Relaxed structures from a DFT study of interstitial Cu in MoS2 (P63/mmc)

They can include metastable forms and reference structures, such as a clean host or a free molecule. Learned potentials proposed many of the starting structures, and made any amorphous part.

A periodic cell (CuMo18S36, charge +1), relaxed in r2SCAN+rVV10:
55
Lattice="9.5196 0 0 4.7598 8.2442 0 0 0 12.4361" pbc="T T T"
Cu 3.15 1.827 0.447
S 1.501 0.869 1.599
S 4.841 0.877 1.597
S 7.934 0.921 1.621
S 6.355 3.671 1.613
S 9.516 3.669 1.612
S 3.179 3.757 1.597
S 4.763 6.412 1.62
S 7.935 6.408 1.61
S 11.108 6.414 1.616
Mo 3.169 1.828 3.134
Mo 6.353 1.842 3.173
Mo 9.505 1.84 3.174
Mo 4.772 4.58 3.173
Mo 7.932 4.579 3.165
Mo 11.091 4.581 3.17
Mo 6.346 7.31 3.173
Mo 9.513 7.313 3.169
Mo 12.688 7.325 3.172
S 1.603 0.925 4.702
S 4.745 0.925 4.7
S 7.932 0.917 4.729
S 3.174 3.648 4.701
S 6.355 3.669 4.729
S 9.518 3.669 4.729
S 4.762 6.411 4.729
S 7.936 6.411 4.728
S 11.104 6.412 4.727
S 3.173 1.831 7.726
S 6.356 1.833 7.72
S 9.508 1.832 7.72
S 4.768 4.586 7.72
S 7.933 4.579 7.732
S 11.098 4.587 7.719
S 6.341 7.316 7.719
S 9.523 7.317 7.72
S 12.692 7.326 7.731
Mo 1.57 0.906 9.262
Mo 4.785 0.906 9.264
Mo 7.937 0.92 9.284
Mo 3.177 3.692 9.264
Mo 6.349 3.666 9.28
Mo 9.527 3.665 9.28
Mo 4.765 6.414 9.283
Mo 7.937 6.419 9.28
Mo 11.108 6.414 9.281
S 3.171 1.83 10.755
S 6.345 1.827 10.831
S 9.521 1.826 10.829
S 4.756 4.579 10.83
S 7.934 4.579 10.833
S 11.107 4.58 10.831
S 6.343 7.329 10.83
S 9.522 7.326 10.832
S 12.691 7.325 10.836

A periodic cell (CuMo18S36, charge -1), relaxed in r2SCAN+rVV10:
55
Lattice="9.5196 0 0 4.7598 8.2442 0 0 0 12.4361" pbc="T T T"
Cu 9.511 0.016 0.046
S 1.582 0.91 1.632
S 4.769 0.924 1.645
S 7.96 0.901 1.637
S 3.19 3.666 1.647
S 9.523 3.666 1.647
S 4.759 6.454 1.626
S 6.339 3.662 1.655
S 7.936 6.412 1.651
S 11.108 6.413 1.656
Mo 3.188 1.836 3.215
Mo 6.344 1.828 3.221
Mo 9.524 1.831 3.205
Mo 4.759 4.588 3.224
Mo 7.927 4.571 3.2
Mo 11.113 4.562 3.2
Mo 6.348 7.332 3.206
Mo 9.511 7.339 3.203
Mo 12.695 7.33 3.214
S 1.595 0.922 4.76
S 4.767 0.918 4.766
S 7.943 0.922 4.767
S 3.188 3.668 4.766
S 6.341 3.665 4.761
S 9.523 3.668 4.752
S 4.769 6.423 4.768
S 7.939 6.408 4.756
S 11.098 6.404 4.756
S 3.185 1.841 7.772
S 6.343 1.838 7.768
S 9.517 1.822 7.759
S 4.76 4.577 7.773
S 7.941 4.582 7.765
S 11.097 4.579 7.76
S 6.341 7.327 7.76
S 9.517 7.328 7.761
S 12.69 7.324 7.764
Mo 1.59 0.917 9.315
Mo 4.773 0.907 9.323
Mo 7.937 0.915 9.318
Mo 3.171 3.683 9.327
Mo 6.355 3.675 9.325
Mo 9.524 3.659 9.302
Mo 4.761 6.416 9.319
Mo 7.938 6.418 9.307
Mo 11.097 6.412 9.312
S 3.178 1.834 10.872
S 6.349 1.834 10.875
S 9.523 1.798 10.9
S 4.761 4.58 10.878
S 7.944 4.584 10.87
S 11.094 4.58 10.878
S 6.323 7.344 10.893
S 9.514 7.321 10.882
S 12.706 7.337 10.893

A periodic cell (CuMo18S36, atomic moments summing to 0.8 μB), relaxed in r2SCAN+rVV10:
55
Lattice="9.5196 0 0 4.7598 8.2442 0 0 0 12.4361" pbc="T T T"
Cu 3.154 1.815 0.446
S 1.511 0.871 1.604
S 4.83 0.878 1.604
S 7.933 0.923 1.623
S 3.176 3.748 1.588
S 6.361 3.673 1.607
S 9.515 3.667 1.611
S 4.758 6.409 1.62
S 7.931 6.409 1.606
S 11.105 6.41 1.621
Mo 3.171 1.848 3.153
Mo 9.505 1.845 3.18
Mo 6.352 1.854 3.176
Mo 4.775 4.574 3.171
Mo 7.935 4.587 3.167
Mo 11.093 4.575 3.172
Mo 6.344 7.3 3.176
Mo 9.506 7.304 3.175
Mo 12.684 7.323 3.173
S 1.605 0.921 4.712
S 4.749 0.922 4.709
S 7.931 0.918 4.731
S 3.178 3.658 4.712
S 6.363 3.675 4.734
S 9.517 3.67 4.733
S 4.759 6.406 4.731
S 7.935 6.411 4.735
S 11.105 6.407 4.728
S 3.166 1.826 7.71
S 6.359 1.835 7.716
S 9.508 1.834 7.716
S 4.764 4.586 7.714
S 7.932 4.581 7.729
S 11.099 4.586 7.713
S 6.342 7.316 7.714
S 9.519 7.321 7.714
S 12.69 7.325 7.727
Mo 1.574 0.903 9.261
Mo 4.777 0.913 9.258
Mo 7.939 0.914 9.28
Mo 3.178 3.68 9.254
Mo 6.348 3.668 9.278
Mo 9.527 3.668 9.277
Mo 4.764 6.415 9.28
Mo 7.936 6.419 9.278
Mo 11.109 6.415 9.276
S 3.173 1.83 10.76
S 6.348 1.828 10.829
S 9.521 1.829 10.83
S 4.757 4.579 10.831
S 7.934 4.58 10.832
S 11.112 4.58 10.828
S 6.347 7.328 10.834
S 9.52 7.333 10.829
S 12.691 7.325 10.835

A periodic cell (CuMo18S36, atomic moments summing to 0.8 μB), relaxed in r2SCAN+rVV10:
55
Lattice="9.5196 0 0 4.7598 8.2442 0 0 0 12.4361" pbc="T T T"
Cu 9.512 0.012 0.046
S 1.577 0.909 1.64
S 4.768 0.922 1.64
S 7.957 0.908 1.641
S 3.184 3.667 1.641
S 6.347 3.666 1.644
S 9.524 3.666 1.645
S 4.764 6.443 1.634
S 7.936 6.414 1.646
S 11.111 6.415 1.648
Mo 3.183 1.834 3.199
Mo 6.343 1.831 3.203
Mo 9.521 1.834 3.208
Mo 4.759 4.58 3.204
Mo 7.931 4.575 3.196
Mo 11.111 4.572 3.195
Mo 6.35 7.327 3.208
Mo 9.516 7.333 3.197
Mo 12.691 7.327 3.209
S 1.598 0.923 4.755
S 4.766 0.921 4.753
S 7.936 0.922 4.758
S 3.185 3.666 4.753
S 6.345 3.665 4.752
S 9.525 3.672 4.752
S 4.766 6.414 4.758
S 7.943 6.41 4.753
S 11.103 6.408 4.752
S 3.181 1.838 7.774
S 6.34 1.837 7.772
S 9.518 1.833 7.769
S 4.759 4.575 7.774
S 7.938 4.582 7.775
S 11.099 4.581 7.773
S 6.348 7.325 7.769
S 9.518 7.325 7.774
S 12.687 7.324 7.771
Mo 1.593 0.919 9.318
Mo 4.768 0.913 9.33
Mo 7.934 0.92 9.318
Mo 3.173 3.675 9.331
Mo 6.353 3.671 9.33
Mo 9.525 3.667 9.322
Mo 4.763 6.412 9.318
Mo 7.941 6.416 9.323
Mo 11.101 6.413 9.327
S 3.174 1.832 10.879
S 6.348 1.832 10.88
S 9.521 1.804 10.891
S 4.76 4.58 10.882
S 7.936 4.581 10.883
S 11.1 4.579 10.886
S 6.327 7.339 10.887
S 9.516 7.325 10.887
S 12.708 7.337 10.886

A periodic cell (CuMo18S36, charge -1), relaxed in r2SCAN+rVV10:
55
Lattice="9.5196 0 0 4.7598 8.2442 0 0 0 12.4361" pbc="T T T"
S 1.559 0.884 1.478
S 4.74 0.88 1.486
S 7.937 0.888 1.473
S 3.162 3.618 1.492
S 6.316 3.618 1.489
S 9.497 3.624 1.473
S 4.739 6.381 1.465
S 7.929 6.375 1.493
S 11.076 6.377 1.496
Mo 3.148 1.778 3.047
Mo 6.343 1.773 3.042
Mo 9.503 1.814 3.047
Mo 7.914 4.513 3.037
Mo 11.073 4.514 3.039
Mo 4.733 4.562 3.046
Mo 6.311 7.302 3.03
Mo 9.502 7.325 3.041
Mo 12.69 7.314 3.032
S 1.556 0.878 4.612
S 4.748 0.948 4.633
S 7.942 0.884 4.614
S 3.167 3.621 4.6
S 6.32 3.62 4.6
S 9.499 3.631 4.613
S 7.85 6.332 4.607
S 11.157 6.337 4.605
S 4.742 6.395 4.601
Cu 9.498 7.229 5.782
S 3.22 1.799 7.821
S 6.369 1.802 7.819
S 9.549 1.793 7.808
S 4.792 4.546 7.81
S 7.971 4.549 7.813
S 11.13 4.558 7.815
S 6.375 7.295 7.816
S 12.729 7.294 7.814
S 9.541 7.284 7.9
Mo 1.624 0.891 9.371
Mo 4.798 0.865 9.404
Mo 7.97 0.886 9.373
Mo 3.212 3.646 9.374
Mo 6.384 3.649 9.373
Mo 9.555 3.623 9.371
Mo 4.795 6.369 9.37
Mo 7.954 6.369 9.402
Mo 11.143 6.384 9.399
S 3.209 1.806 10.935
S 6.384 1.81 10.934
S 9.555 1.796 10.93
S 7.973 4.533 10.944
S 11.134 4.542 10.937
S 4.793 4.551 10.929
S 6.361 7.303 10.94
S 12.742 7.302 10.941
S 9.546 7.282 10.971

A periodic cell (CuMo38S76, charge -1), relaxed in r2SCAN+rVV10:
115
Lattice="-11.1062 -8.2442 0 1.5866 -13.7404 0 -3.1732 -5.4962 12.4361" pbc="T T T"
Cu 1.581 -13.728 0.002
S -7.94 -21.074 1.579
S -9.517 -18.323 1.579
S -6.342 -18.321 1.576
S -7.931 -15.572 1.57
S -4.751 -15.563 1.571
S -1.578 -15.566 1.58
S -9.523 -12.82 1.571
S -6.347 -12.818 1.571
S -3.168 -12.815 1.574
S 0.018 -12.828 1.574
S -11.101 -10.053 1.575
S -7.935 -10.07 1.58
S -4.764 -10.069 1.573
S -1.589 -10.079 1.574
S -6.347 -7.321 1.574
S -3.172 -7.324 1.564
S 0 -7.332 1.574
S -4.753 -4.574 1.574
S -1.577 -4.576 1.577
Mo -9.514 -20.149 3.15
Mo -7.927 -17.404 3.131
Mo -4.755 -17.396 3.127
Mo -9.517 -14.652 3.128
Mo -6.343 -14.651 3.125
Mo -3.168 -14.643 3.131
Mo 0.005 -14.648 3.149
Mo -7.936 -11.906 3.131
Mo -4.76 -11.903 3.128
Mo -0.002 -9.164 3.131
Mo -6.348 -9.15 3.132
Mo -3.173 -9.15 3.127
Mo -4.753 -6.407 3.128
Mo -1.587 -6.411 3.128
Mo -3.165 -3.661 3.132
Mo -6.336 -20.143 3.153
Mo -11.101 -11.912 3.153
Mo -1.592 -11.899 3.154
Mo -9.514 -9.152 3.152
S -7.926 -21.061 4.709
S -9.516 -18.309 4.692
S -6.338 -18.309 4.693
S -3.169 -18.315 4.682
S -11.105 -15.573 4.682
S -7.93 -15.57 4.682
S -4.756 -15.565 4.682
S -1.592 -15.572 4.693
S -9.516 -12.828 4.692
S -6.346 -12.822 4.682
S -3.18 -12.815 4.693
S 0.001 -12.816 4.708
S -11.103 -10.075 4.707
S -7.923 -10.079 4.695
S -4.76 -10.072 4.684
S -1.593 -10.067 4.693
S -6.337 -7.322 4.695
S -3.171 -7.323 4.686
S -1.584 -4.586 4.69
S -11.109 -22.892 7.745
S -9.522 -20.154 7.749
S -6.356 -20.155 7.741
S -11.1 -17.411 7.743
S -4.77 -17.399 7.741
S -1.59 -17.403 7.729
S -12.694 -14.662 7.728
S -9.514 -14.662 7.742
S -3.177 -14.649 7.742
S -11.101 -11.905 7.743
S -6.355 -9.168 7.744
S -3.177 -9.169 7.744
S -4.767 -6.417 7.728
S -7.933 -17.405 7.752
S -6.348 -14.655 7.753
S -7.937 -11.912 7.753
S -4.764 -11.906 7.753
S -1.588 -11.905 7.753
S -9.524 -9.162 7.754
Mo -9.528 -23.816 9.304
Mo -11.106 -21.066 9.307
Mo -7.94 -21.07 9.307
Mo -12.691 -18.314 9.305
Mo -9.52 -18.328 9.308
Mo -6.345 -18.328 9.303
Mo -3.178 -18.325 9.284
Mo -11.102 -15.579 9.282
Mo -7.934 -15.574 9.307
Mo -4.758 -15.571 9.304
Mo -1.592 -15.565 9.282
Mo -12.698 -12.83 9.287
Mo -9.525 -12.835 9.305
Mo -6.35 -12.826 9.311
Mo -3.176 -12.825 9.307
Mo -7.938 -10.081 9.309
Mo -4.767 -10.073 9.306
Mo -6.356 -7.334 9.284
Mo -3.179 -7.329 9.287
S -11.116 -22.901 10.859
S -7.94 -22.904 10.862
S -9.521 -20.153 10.871
S -6.346 -20.156 10.861
S -12.693 -20.146 10.862
S -11.104 -17.399 10.861
S -7.929 -17.408 10.862
S -4.758 -17.407 10.856
S -1.592 -17.424 10.86
S -9.525 -14.663 10.862
S -6.346 -14.659 10.864
S -3.171 -14.657 10.864
S -12.71 -14.65 10.862
S -11.115 -11.911 10.856
S -7.942 -11.915 10.865
S -4.762 -11.905 10.866
S -6.352 -9.157 10.861
S -3.177 -9.155 10.858
S -4.751 -6.404 10.857

A periodic cell (CuMo38S76, atomic moments summing to 0.8 μB), relaxed in r2SCAN+rVV10:
115
Lattice="-11.1062 -8.2442 0 1.5866 -13.7404 0 -3.1732 -5.4962 12.4361" pbc="T T T"
Cu -7.944 -6.43 0.44
S -8.011 -21.114 1.59
S -9.533 -18.313 1.591
S -6.348 -18.237 1.583
S -7.941 -15.566 1.596
S -4.75 -15.566 1.596
S -1.58 -15.567 1.594
S -9.523 -12.828 1.592
S -6.346 -12.831 1.591
S -3.173 -12.824 1.594
S -0.012 -12.818 1.598
S -11.11 -10.088 1.599
S -7.933 -10.091 1.594
S -4.757 -10.09 1.596
S -1.594 -10.074 1.594
S -6.273 -7.375 1.591
S -3.165 -7.326 1.597
S -0.003 -7.326 1.593
S -4.751 -4.575 1.591
S -1.585 -4.58 1.591
Mo -6.347 -20.145 3.145
Mo -3.17 -3.659 3.15
Mo -9.536 -20.13 3.16
Mo -7.952 -17.399 3.156
Mo -4.743 -17.398 3.156
Mo -9.521 -14.653 3.152
Mo -6.343 -14.658 3.151
Mo -3.166 -14.652 3.153
Mo 0.004 -14.652 3.154
Mo -11.109 -11.911 3.154
Mo -7.934 -11.913 3.151
Mo -4.76 -11.911 3.154
Mo -1.593 -11.902 3.155
Mo -9.513 -9.184 3.16
Mo -6.347 -9.185 3.159
Mo -3.177 -9.16 3.153
Mo -0.005 -9.157 3.151
Mo -4.745 -6.394 3.158
Mo -1.583 -6.406 3.153
S -7.93 -21.066 4.7
S -9.529 -18.312 4.721
S -6.346 -18.325 4.699
S -3.167 -18.315 4.718
S -11.108 -15.572 4.71
S -7.936 -15.571 4.711
S -4.755 -15.571 4.712
S -1.582 -15.571 4.709
S -9.521 -12.828 4.711
S -6.348 -12.831 4.71
S -3.174 -12.825 4.713
S -0.007 -12.819 4.714
S -11.109 -10.083 4.713
S -7.932 -10.09 4.718
S -4.758 -10.085 4.715
S -1.592 -10.073 4.71
S -6.353 -7.327 4.697
S -3.172 -7.327 4.713
S -1.588 -4.58 4.712
S -11.116 -22.881 7.735
S -1.603 -17.399 7.737
S -12.698 -14.672 7.736
S -9.511 -14.673 7.735
S -11.104 -11.908 7.725
S -7.911 -11.905 7.736
S -9.505 -9.142 7.736
S -9.517 -20.143 7.757
S -6.341 -20.146 7.758
S -11.105 -17.407 7.758
S -7.928 -17.407 7.758
S -4.761 -17.403 7.759
S -6.339 -14.658 7.757
S -3.175 -14.651 7.758
S -4.753 -11.907 7.759
S -1.588 -11.901 7.758
S -6.34 -9.157 7.758
S -3.174 -9.163 7.76
S -4.764 -6.413 7.756
Mo -9.52 -23.79 9.271
Mo -11.107 -21.063 9.311
Mo -7.928 -21.063 9.311
Mo -12.693 -18.32 9.319
Mo -9.517 -18.318 9.317
Mo -6.345 -18.323 9.32
Mo -3.175 -18.323 9.312
Mo -11.105 -15.57 9.303
Mo -7.929 -15.576 9.311
Mo -4.757 -15.573 9.318
Mo -1.583 -15.571 9.302
Mo -12.713 -12.838 9.273
Mo -9.496 -12.84 9.273
Mo -6.34 -12.827 9.312
Mo -3.17 -12.825 9.319
Mo -7.933 -10.078 9.301
Mo -4.76 -10.079 9.319
Mo -6.347 -7.329 9.318
Mo -3.175 -7.33 9.311
S -11.103 -11.905 10.756
S -11.098 -22.898 10.855
S -7.936 -22.899 10.853
S -6.346 -20.152 10.877
S -12.689 -20.15 10.878
S -9.517 -20.148 10.871
S -11.103 -17.394 10.871
S -7.93 -17.401 10.876
S -4.755 -17.404 10.876
S -1.58 -17.405 10.855
S -6.343 -14.655 10.873
S -3.164 -14.659 10.871
S -12.692 -14.648 10.855
S -9.516 -14.649 10.857
S -7.934 -11.91 10.856
S -4.758 -11.91 10.876
S -6.352 -9.164 10.871
S -3.174 -9.157 10.875
S -4.759 -6.411 10.873

A periodic cell (CuMo38S76, charge +1), relaxed in r2SCAN+rVV10:
115
Lattice="-11.1062 -8.2442 0 1.5866 -13.7404 0 -3.1732 -5.4962 12.4361" pbc="T T T"
Cu -7.929 -6.417 0.431
S -8.009 -21.111 1.574
S -9.532 -18.313 1.582
S -6.347 -18.232 1.574
S -7.942 -15.565 1.583
S -4.748 -15.565 1.583
S -1.579 -15.566 1.581
S -9.522 -12.827 1.581
S -6.346 -12.832 1.581
S -3.174 -12.824 1.581
S -0.012 -12.817 1.584
S -11.107 -10.085 1.584
S -7.933 -10.089 1.583
S -4.76 -10.09 1.585
S -1.595 -10.072 1.581
S -6.267 -7.375 1.576
S -3.164 -7.324 1.584
S -0.003 -7.325 1.58
S -4.748 -4.573 1.581
S -1.583 -4.579 1.58
Mo -6.346 -20.152 3.124
Mo -9.536 -20.138 3.143
Mo -7.952 -17.397 3.143
Mo -4.74 -17.396 3.143
Mo -9.524 -14.655 3.139
Mo -6.346 -14.662 3.138
Mo -3.167 -14.652 3.139
Mo 0.004 -14.651 3.139
Mo -11.106 -11.91 3.14
Mo -7.934 -11.916 3.137
Mo -4.76 -11.915 3.14
Mo -1.593 -11.905 3.139
Mo -9.516 -9.178 3.144
Mo -6.35 -9.181 3.144
Mo -3.179 -9.158 3.139
Mo -0.008 -9.156 3.136
Mo -4.744 -6.398 3.144
Mo -1.585 -6.409 3.139
Mo -3.166 -3.659 3.136
S -7.925 -21.062 4.68
S -9.531 -18.314 4.7
S -6.345 -18.328 4.68
S -3.163 -18.313 4.7
S -11.109 -15.571 4.694
S -7.937 -15.571 4.697
S -4.753 -15.569 4.696
S -1.581 -15.568 4.693
S -9.521 -12.827 4.694
S -6.347 -12.833 4.693
S -3.174 -12.825 4.696
S -0.006 -12.819 4.697
S -11.107 -10.08 4.697
S -7.934 -10.089 4.701
S -4.761 -10.084 4.698
S -1.593 -10.072 4.693
S -6.354 -7.324 4.681
S -3.17 -7.326 4.697
S -1.585 -4.579 4.694
S -11.119 -22.88 7.747
S -1.61 -17.402 7.748
S -12.704 -14.678 7.748
S -9.509 -14.679 7.747
S -11.106 -11.909 7.737
S -7.908 -11.908 7.747
S -9.506 -9.14 7.746
S -9.519 -20.143 7.772
S -6.343 -20.147 7.775
S -11.108 -17.411 7.773
S -7.93 -17.41 7.775
S -4.766 -17.404 7.775
S -6.338 -14.661 7.773
S -3.178 -14.652 7.773
S -4.752 -11.908 7.775
S -1.59 -11.901 7.776
S -6.34 -9.158 7.772
S -3.177 -9.167 7.776
S -4.767 -6.417 7.773
Mo -9.519 -23.787 9.279
Mo -11.108 -21.063 9.324
Mo -7.93 -21.064 9.323
Mo -12.695 -18.319 9.333
Mo -9.519 -18.318 9.331
Mo -6.346 -18.321 9.334
Mo -3.178 -18.321 9.323
Mo -11.106 -15.571 9.313
Mo -7.93 -15.577 9.324
Mo -4.757 -15.575 9.331
Mo -1.584 -15.573 9.312
Mo -12.718 -12.839 9.28
Mo -9.493 -12.84 9.279
Mo -6.34 -12.826 9.323
Mo -3.17 -12.824 9.333
Mo -7.934 -10.078 9.312
Mo -4.76 -10.079 9.332
Mo -6.349 -7.329 9.331
Mo -3.177 -7.333 9.324
S -11.105 -11.908 10.753
S -11.097 -22.903 10.862
S -7.94 -22.903 10.861
S -12.69 -20.151 10.888
S -9.52 -20.152 10.884
S -6.348 -20.155 10.888
S -11.106 -17.394 10.883
S -7.933 -17.402 10.888
S -4.757 -17.406 10.888
S -1.581 -17.41 10.862
S -6.345 -14.656 10.884
S -3.163 -14.662 10.883
S -12.695 -14.649 10.862
S -9.517 -14.649 10.862
S -7.938 -11.915 10.862
S -4.76 -11.912 10.888
S -6.357 -9.167 10.882
S -3.177 -9.159 10.888
S -4.761 -6.413 10.884

A periodic cell (CuMo18S36, charge +1), relaxed in r2SCAN+rVV10:
55
Lattice="9.5196 0 0 4.7598 8.2442 0 0 0 12.4361" pbc="T T T"
Cu 0.052 0.021 0.046
S 1.574 0.912 1.635
S 4.766 0.918 1.622
S 7.953 0.912 1.635
S 3.177 3.67 1.623
S 6.355 3.67 1.623
S 9.524 3.665 1.632
S 4.764 6.429 1.635
S 7.934 6.417 1.632
S 11.113 6.417 1.631
Mo 3.179 1.834 3.171
Mo 6.34 1.832 3.174
Mo 9.518 1.839 3.199
Mo 4.758 4.571 3.175
Mo 7.932 4.579 3.182
Mo 11.108 4.579 3.18
Mo 6.35 7.323 3.199
Mo 9.519 7.329 3.179
Mo 12.686 7.322 3.198
S 1.602 0.925 4.738
S 4.764 0.926 4.729
S 7.927 0.923 4.74
S 3.183 3.662 4.73
S 6.348 3.664 4.731
S 9.525 3.675 4.741
S 4.763 6.402 4.74
S 7.945 6.412 4.74
S 11.102 6.411 4.74
S 3.176 1.834 7.788
S 6.335 1.834 7.787
S 9.518 1.843 7.787
S 4.755 4.571 7.786
S 7.934 4.581 7.793
S 11.1 4.586 7.797
S 6.354 7.323 7.786
S 9.521 7.321 7.797
S 12.681 7.323 7.788
Mo 1.593 0.922 9.33
Mo 4.761 0.917 9.347
Mo 7.93 0.923 9.328
Mo 3.173 3.667 9.346
Mo 6.35 3.668 9.344
Mo 4.763 6.408 9.327
Mo 9.524 3.676 9.35
Mo 7.944 6.413 9.35
Mo 11.106 6.415 9.357
S 3.166 1.828 10.897
S 6.346 1.83 10.895
S 9.513 1.819 10.889
S 4.758 4.58 10.894
S 7.928 4.577 10.903
S 11.105 4.578 10.904
S 6.331 7.329 10.889
S 9.517 7.327 10.904
S 12.714 7.34 10.895

A periodic cell (CuMo18S36, atomic moments summing to 0.8 μB), relaxed in r2SCAN+rVV10:
55
Lattice="9.5196 0 0 4.7598 8.2442 0 0 0 12.4361" pbc="T T T"
Cu 3.148 0.032 0.004
S 1.602 0.897 1.6
S 4.737 0.901 1.593
S 7.932 0.911 1.592
S 3.168 3.656 1.601
S 6.347 3.659 1.595
S 9.512 3.656 1.597
S 4.755 6.405 1.602
S 7.926 6.432 1.587
S 11.099 6.405 1.6
Mo 4.755 4.562 3.15
Mo 3.166 1.825 3.164
Mo 6.348 1.825 3.153
Mo 9.506 1.821 3.156
Mo 7.923 4.57 3.157
Mo 11.094 4.566 3.15
Mo 6.336 7.316 3.165
Mo 9.513 7.317 3.159
Mo 12.68 7.324 3.15
S 1.58 0.909 4.715
S 4.764 0.912 4.708
S 7.929 0.912 4.706
S 3.169 3.664 4.707
S 6.35 3.655 4.706
S 9.508 3.655 4.705
S 4.746 6.399 4.707
S 7.931 6.403 4.712
S 11.106 6.401 4.706
S 3.161 1.856 7.73
S 6.342 1.86 7.737
S 9.501 1.859 7.735
S 4.741 4.604 7.736
S 7.921 4.595 7.737
S 11.099 4.604 7.737
S 6.327 7.346 7.732
S 9.51 7.348 7.73
S 12.68 7.347 7.736
Mo 1.575 0.942 9.279
Mo 4.754 0.942 9.279
Mo 7.929 0.935 9.293
Mo 3.167 3.691 9.284
Mo 6.335 3.697 9.294
Mo 9.514 3.693 9.293
Mo 4.743 6.435 9.29
Mo 7.925 6.434 9.279
Mo 11.102 6.439 9.286
S 6.334 1.854 10.842
S 9.51 1.853 10.843
S 4.743 4.602 10.848
S 7.922 4.603 10.844
S 11.098 4.604 10.845
S 12.677 7.347 10.85
S 6.351 7.36 10.847
S 9.486 7.36 10.849
S 3.162 1.83 10.852

A periodic cell (CuMo18S36, charge +1), relaxed in HSE06:
55
Lattice="9.5196 0 0 4.7598 8.2442 0 0 0 12.4361" pbc="T T T"
Cu 3.154 1.827 0.434
S 1.506 0.871 1.626
S 4.835 0.877 1.624
S 7.932 0.92 1.638
S 6.353 3.669 1.633
S 9.514 3.668 1.631
S 3.176 3.751 1.623
S 4.761 6.411 1.637
S 7.933 6.407 1.63
S 11.106 6.413 1.634
Mo 3.168 1.828 3.14
Mo 6.354 1.84 3.173
Mo 9.503 1.84 3.174
Mo 4.771 4.581 3.173
Mo 7.931 4.579 3.165
Mo 11.09 4.582 3.17
Mo 6.345 7.309 3.173
Mo 9.514 7.311 3.17
Mo 12.689 7.325 3.171
S 1.6 0.923 4.685
S 4.746 0.923 4.683
S 7.931 0.916 4.71
S 3.173 3.649 4.683
S 6.353 3.668 4.709
S 9.516 3.667 4.708
S 4.76 6.41 4.71
S 7.934 6.409 4.708
S 11.104 6.411 4.708
S 3.175 1.832 7.743
S 6.358 1.835 7.739
S 9.508 1.834 7.739
S 4.769 4.588 7.739
S 11.099 4.588 7.738
S 6.343 7.316 7.739
S 9.524 7.317 7.738
S 7.934 4.58 7.752
S 12.693 7.327 7.753
Mo 1.569 0.906 9.259
Mo 4.787 0.905 9.261
Mo 7.937 0.921 9.283
Mo 3.177 3.693 9.26
Mo 6.349 3.666 9.281
Mo 9.527 3.666 9.28
Mo 4.766 6.413 9.283
Mo 7.938 6.418 9.28
Mo 11.108 6.413 9.282
S 3.173 1.831 10.725
S 6.346 1.828 10.812
S 9.522 1.827 10.811
S 4.757 4.58 10.812
S 7.935 4.58 10.816
S 11.109 4.581 10.813
S 6.345 7.33 10.811
S 9.523 7.328 10.813
S 12.693 7.326 10.818

A periodic cell (CuMo18S36, net moment 1 μB), relaxed in HSE06:
55
Lattice="9.5196 0 0 4.7598 8.2442 0 0 0 12.4361" pbc="T T T"
Cu 3.156 1.819 0.439
S 1.518 0.871 1.645
S 4.824 0.877 1.64
S 7.933 0.924 1.644
S 6.35 3.667 1.637
S 9.517 3.668 1.633
S 3.177 3.753 1.621
S 4.76 6.415 1.639
S 7.934 6.396 1.634
S 11.105 6.414 1.644
Mo 6.36 1.848 3.177
Mo 3.169 1.864 3.167
Mo 9.497 1.852 3.176
Mo 4.777 4.593 3.173
Mo 7.928 4.569 3.166
Mo 11.087 4.585 3.17
Mo 6.35 7.275 3.178
Mo 9.504 7.288 3.174
Mo 12.688 7.323 3.172
S 1.595 0.913 4.681
S 4.751 0.914 4.685
S 7.932 0.918 4.708
S 3.176 3.674 4.694
S 6.349 3.669 4.706
S 9.518 3.671 4.707
S 4.756 6.412 4.712
S 7.935 6.398 4.71
S 11.106 6.41 4.702
S 3.173 1.831 7.732
S 6.359 1.834 7.734
S 9.51 1.834 7.735
S 4.769 4.587 7.735
S 7.935 4.58 7.747
S 11.099 4.588 7.734
S 6.344 7.318 7.735
S 9.523 7.318 7.734
S 12.693 7.328 7.748
Mo 1.574 0.909 9.256
Mo 4.78 0.907 9.255
Mo 7.937 0.92 9.28
Mo 3.175 3.688 9.255
Mo 6.351 3.666 9.277
Mo 9.525 3.665 9.277
Mo 4.764 6.415 9.278
Mo 7.937 6.417 9.276
Mo 11.11 6.414 9.278
S 3.174 1.832 10.73
S 6.345 1.828 10.808
S 9.522 1.828 10.809
S 4.757 4.579 10.806
S 7.934 4.58 10.812
S 11.11 4.58 10.808
S 6.346 7.331 10.807
S 9.522 7.33 10.808
S 12.692 7.327 10.814

A periodic cell (CuMo18S36, charge -1), relaxed in HSE06:
55
Lattice="9.5196 0 0 4.7598 8.2442 0 0 0 12.4361" pbc="T T T"
Cu 9.511 0.013 0.046
S 4.76 6.445 1.649
S 1.581 0.91 1.658
S 4.769 0.925 1.659
S 7.954 0.904 1.658
S 3.19 3.664 1.663
S 6.338 3.66 1.67
S 9.521 3.665 1.666
S 7.934 6.41 1.669
S 11.105 6.411 1.673
Mo 3.189 1.835 3.21
Mo 6.344 1.83 3.217
Mo 9.522 1.832 3.207
Mo 4.76 4.585 3.22
Mo 7.928 4.57 3.199
Mo 11.114 4.56 3.197
Mo 6.348 7.331 3.208
Mo 9.51 7.342 3.2
Mo 12.694 7.331 3.211
S 1.594 0.922 4.742
S 4.766 0.92 4.744
S 7.94 0.92 4.747
S 3.187 3.666 4.743
S 6.34 3.663 4.74
S 9.522 3.668 4.732
S 4.767 6.421 4.748
S 7.941 6.406 4.735
S 11.096 6.403 4.732
S 3.187 1.843 7.795
S 6.343 1.84 7.791
S 9.518 1.825 7.778
S 4.761 4.578 7.795
S 7.944 4.584 7.786
S 11.097 4.581 7.783
S 6.345 7.327 7.78
S 9.518 7.327 7.783
S 12.69 7.324 7.784
Mo 1.59 0.916 9.316
Mo 4.774 0.904 9.326
Mo 7.936 0.916 9.318
Mo 3.171 3.686 9.329
Mo 6.357 3.676 9.327
Mo 9.524 3.663 9.306
Mo 4.762 6.414 9.32
Mo 7.94 6.417 9.31
Mo 11.095 6.411 9.316
S 3.18 1.836 10.854
S 6.35 1.836 10.857
S 9.524 1.804 10.876
S 4.763 4.581 10.86
S 7.946 4.586 10.856
S 11.094 4.582 10.863
S 6.329 7.341 10.87
S 9.515 7.322 10.868
S 12.704 7.336 10.868
